Relaxed structures: MgSe

In MgSe, one Mg atom in 27 was replaced by Be, Er or Lu. All runs used one cell of 54 atoms, in which the atoms and the lattice relaxed.

MgSe (Fm-3m), relaxed in r2SCAN+SOC (our DFT code):
{"group": "Fm-3m", "cell": {"a": 5.473}, "sites": [["Mg", "4a", 0, 0, 0], ["Se", "4b", 0, 0, 0.5]]}

MgSe (Fm-3m), relaxed in PBE0 (VASP):
{"group": "Fm-3m", "cell": {"a": 5.454}, "sites": [["Mg", "4a", 0, 0, 0], ["Se", "4b", 0, 0, 0.5]]}

Be substituting for Mg in MgSe (Fm-3m), 1 in 27, relaxed in r2SCAN (our DFT code):
{"group": "R3m", "cell": {"a": 11.6, "c": 28.548}, "sites": [["Be", "3a", 0, 0, 0.0387], ["Mg", "3a", 0, 0, 0.332], ["Mg", "3a", 0, 0, 0.665], ["Mg", "9b", 0.108, 0.554, 0.2219], ["Mg", "9b", 0.1086, 0.2172, 0.8895], ["Mg", "9b", 0.111, 0.5555, 0.8877], ["Mg", "9b", 0.2172, 0.1086, 0.4449], ["Mg", "9b", 0.2186, 0.4372, 0.7788], ["Mg", "9b", 0.2221, 0.4441, 0.4429], ["Mg", "18c", 0.0044, 0.3336, 0.6632], ["Se", "3a", 0, 0, 0.1651], ["Se", "3a", 0, 0, 0.5004], ["Se", "3a", 0, 0, 0.8311], ["Se", "9b", 0.1063, 0.2126, 0.0526], ["Se", "9b", 0.1108, 0.5554, 0.3873], ["Se", "9b", 0.111, 0.222, 0.3876], ["Se", "9b", 0.2196, 0.4391, 0.6077], ["Se", "9b", 0.222, 0.444, 0.2766], ["Se", "9b", 0.2222, 0.4443, 0.9433], ["Se", "18c", 0, 0.3343, 0.8314]]}

Be substituting for Mg in MgSe (Fm-3m), 1 in 27, relaxed in PBEsol (our DFT code):
{"group": "R3m", "cell": {"a": 11.548, "c": 28.403}, "sites": [["Be", "3a", 0, 0, 0.0353], ["Mg", "3a", 0, 0, 0.3319], ["Mg", "3a", 0, 0, 0.6651], ["Mg", "9b", 0.107, 0.5535, 0.2222], ["Mg", "9b", 0.109, 0.218, 0.8893], ["Mg", "9b", 0.111, 0.5555, 0.8877], ["Mg", "9b", 0.2172, 0.1086, 0.445], ["Mg", "9b", 0.2194, 0.4388, 0.7784], ["Mg", "9b", 0.2222, 0.4443, 0.443], ["Mg", "18c", 0.0038, 0.3334, 0.6635], ["Se", "3a", 0, 0, 0.165], ["Se", "3a", 0, 0, 0.5009], ["Se", "3a", 0, 0, 0.8312], ["Se", "9b", 0.1064, 0.2127, 0.0523], ["Se", "9b", 0.1109, 0.5554, 0.3874], ["Se", "9b", 0.111, 0.222, 0.3876], ["Se", "9b", 0.2207, 0.4414, 0.6084], ["Se", "9b", 0.222, 0.444, 0.2766], ["Se", "9b", 0.2222, 0.1111, 0.2766], ["Se", "18c", 0.0001, 0.3342, 0.8315]]}

Be substituting for Mg in MgSe (Fm-3m), 1 in 27, relaxed in r2SCAN+SOC (our DFT code):
{"group": "R3m", "cell": {"a": 11.6, "c": 28.549}, "sites": [["Be", "3a", 0, 0, 0.0387], ["Mg", "3a", 0, 0, 0.332], ["Mg", "3a", 0, 0, 0.665], ["Mg", "9b", 0.1079, 0.554, 0.2219], ["Mg", "9b", 0.1086, 0.2173, 0.8895], ["Mg", "9b", 0.111, 0.5555, 0.8877], ["Mg", "9b", 0.2172, 0.1086, 0.4449], ["Mg", "9b", 0.2186, 0.4372, 0.7788], ["Mg", "9b", 0.2221, 0.4441, 0.4429], ["Mg", "18c", 0.0044, 0.3336, 0.6632], ["Se", "3a", 0, 0, 0.1651], ["Se", "3a", 0, 0, 0.5004], ["Se", "3a", 0, 0, 0.8311], ["Se", "9b", 0.1063, 0.2126, 0.0526], ["Se", "9b", 0.1108, 0.5554, 0.3873], ["Se", "9b", 0.111, 0.222, 0.3876], ["Se", "9b", 0.2196, 0.4391, 0.6077], ["Se", "9b", 0.222, 0.444, 0.2766], ["Se", "9b", 0.2222, 0.4443, 0.9433], ["Se", "18c", 0, 0.3343, 0.8314]]}

Be substituting for Mg in MgSe (Fm-3m), 1 in 27, relaxed in HSE06 (VASP):
{"group": "R3m", "cell": {"a": 11.565, "c": 28.466}, "sites": [["Be", "3a", 0, 0, 0.0391], ["Mg", "3a", 0, 0, 0.332], ["Mg", "3a", 0, 0, 0.6651], ["Mg", "9b", 0.1079, 0.554, 0.2219], ["Mg", "9b", 0.1087, 0.2174, 0.8895], ["Mg", "9b", 0.111, 0.5555, 0.8877], ["Mg", "9b", 0.2171, 0.1085, 0.445], ["Mg", "9b", 0.2186, 0.4372, 0.7788], ["Mg", "9b", 0.222, 0.4441, 0.4429], ["Mg", "18c", 0.0044, 0.3335, 0.6632], ["Se", "3a", 0, 0, 0.165], ["Se", "3a", 0, 0, 0.5007], ["Se", "3a", 0, 0, 0.8311], ["Se", "9b", 0.1063, 0.2126, 0.0524], ["Se", "9b", 0.1108, 0.5554, 0.3873], ["Se", "9b", 0.1109, 0.2218, 0.3877], ["Se", "9b", 0.2194, 0.4388, 0.6075], ["Se", "9b", 0.2219, 0.4438, 0.2767], ["Se", "9b", 0.2222, 0.4444, 0.9433], ["Se", "18c", 0.0001, 0.3345, 0.8314]]}

Be substituting for Mg in MgSe (Fm-3m), 1 in 27, relaxed in PBE0 (VASP):
{"group": "R3m", "cell": {"a": 11.56, "c": 28.452}, "sites": [["Be", "3a", 0, 0, 0.0388], ["Mg", "3a", 0, 0, 0.332], ["Mg", "3a", 0, 0, 0.665], ["Mg", "9b", 0.1078, 0.5539, 0.222], ["Mg", "9b", 0.1087, 0.2174, 0.8895], ["Mg", "9b", 0.111, 0.5555, 0.8877], ["Mg", "9b", 0.217, 0.1085, 0.445], ["Mg", "9b", 0.2186, 0.4373, 0.7788], ["Mg", "9b", 0.2221, 0.4441, 0.4429], ["Mg", "18c", 0.0043, 0.3335, 0.6632], ["Se", "3a", 0, 0, 0.165], ["Se", "3a", 0, 0, 0.5008], ["Se", "3a", 0, 0, 0.8311], ["Se", "9b", 0.1064, 0.2127, 0.0524], ["Se", "9b", 0.1108, 0.5554, 0.3873], ["Se", "9b", 0.1109, 0.2218, 0.3877], ["Se", "9b", 0.2195, 0.4391, 0.6076], ["Se", "9b", 0.2219, 0.4438, 0.2767], ["Se", "9b", 0.2222, 0.4444, 0.9433], ["Se", "18c", 0.0001, 0.3344, 0.8314]]}

Lu substituting for Mg in MgSe (Fm-3m), 1 in 27, relaxed in r2SCAN (our DFT code):
{"group": "Fm-3m", "cell": {"a": 16.481}, "sites": [["Lu", "4a", 0, 0, 0], ["Mg", "24e", 0, 0, 0.335], ["Mg", "32f", 0.167, 0.167, 0.333], ["Mg", "48h", 0, 0.1686, 0.1686], ["Se", "4b", 0, 0, 0.5], ["Se", "24e", 0, 0, 0.1685], ["Se", "32f", 0.1663, 0.1663, 0.1663], ["Se", "48i", 0, 0.1662, 0.3338]]}

Lu substituting for Mg in MgSe (Fm-3m), 1 in 27, relaxed in PBEsol (our DFT code):
{"group": "Fm-3m", "cell": {"a": 16.426}, "sites": [["Lu", "4a", 0, 0, 0], ["Mg", "24e", 0, 0, 0.3351], ["Mg", "32f", 0.1669, 0.1669, 0.3331], ["Mg", "48h", 0, 0.1686, 0.1686], ["Se", "4b", 0, 0, 0.5], ["Se", "24e", 0, 0, 0.1683], ["Se", "32f", 0.1662, 0.1662, 0.1662], ["Se", "48i", 0, 0.1662, 0.3338]]}

Lu substituting for Mg in MgSe (Fm-3m), 1 in 27, relaxed in r2SCAN+SOC (our DFT code):
{"group": "Fm-3m", "cell": {"a": 16.481}, "sites": [["Lu", "4a", 0, 0, 0], ["Mg", "24e", 0, 0, 0.3349], ["Mg", "32f", 0.167, 0.167, 0.333], ["Mg", "48h", 0, 0.1686, 0.1686], ["Se", "4b", 0, 0, 0.5], ["Se", "24e", 0, 0, 0.1684], ["Se", "32f", 0.1663, 0.1663, 0.1663], ["Se", "48i", 0, 0.1662, 0.3338]]}

Lu substituting for Mg in MgSe (Fm-3m), 1 in 27, relaxed in HSE06 (VASP):
{"group": "Fm-3m", "cell": {"a": 16.45}, "sites": [["Lu", "4a", 0, 0, 0], ["Mg", "24e", 0, 0, 0.3353], ["Mg", "32f", 0.167, 0.167, 0.333], ["Mg", "48h", 0, 0.1689, 0.1689], ["Se", "4b", 0, 0, 0.5], ["Se", "24e", 0, 0, 0.1689], ["Se", "32f", 0.1663, 0.1663, 0.1663], ["Se", "48i", 0, 0.1661, 0.3339]]}
